PbSn2CdS4 (P2/m)

PbSn2CdS4 was derived from PbSn2HgS4 (P2/m) by replacing Hg by Cd.

How was it computed?
We optimised the atoms and lattice with plane-wave r2SCAN in VASP, keeping the symmetry. For comparison we relaxed it with PBEsol (VASP) and the machine-learned potential PET-OMAD-S.

Computing times, on virtual CPUs of a shared Intel Xeon server
Method | k-points | One run
r2SCAN (VASP) | 5×9×5 | not given
r2SCAN (GPAW) | 5×9×5 | 5.6 min on 8 CPUs
PBEsol (VASP) | 5×9×5 | not given
SCAN+rVV10 (VASP) | 5×9×5 | not given
HSE06 (VASP) | 6×10×6 | not given
PET-OMAD-S | n/a | under 1 s on 1 CPU
One run is the wall time to compute the 8-atom cell from scratch, at fixed geometry with those k-points, plus any analysis of its bands, orbitals and charges, which differs between methods. HSE06 (VASP) takes its exact exchange from every second k-point along each axis.

A machine-learned potential finds that this structure, once disturbed, distorts and gains at least 10 meV per atom. The formation energy's elemental references include the S8 molecule.

What does the calculation predict?
Method | Formation energy (eV/atom) | Volume per atom (Å³) | Bulk modulus (GPa)
r2SCAN | −0.515 | 24.06 | n/a
PBEsol | −0.473 | 23.25 | n/a
PET-OMAD-S | −0.487 | 23.15 | 61

It has no band gap in r2SCAN. It has none in HSE06 either. Local-orbital LDA in the program SIESTA disagrees on the formation energy, giving −0.680 eV/atom.

What is known of its stability?
At 0 K, PET-OMAD-S finds it unstable, with imaginary vibration in a supercell of 32 atoms (down to 60i cm⁻¹).

Where are the atoms?
The crystal is monoclinic (P2/m). Its primitive cell in extended XYZ format, in Å:
8
Lattice="7.0928 0 0.0639 0 4.0861 0 -2.4103 0 6.6197" pbc="T T T"
S 0.048 0 5.039
S 4.634 0 1.644
S 1.255 2.043 1.673
S 3.428 2.043 5.01
Sn -1.205 2.043 3.31
Sn 2.341 0 3.342
Cd 3.546 2.043 0.032
Pb 0 0 0

Cd has 6 S at 2.82 Å; Sn has 6 S at 2.85 to 2.96 Å; Pb has 6 S at 2.92 Å.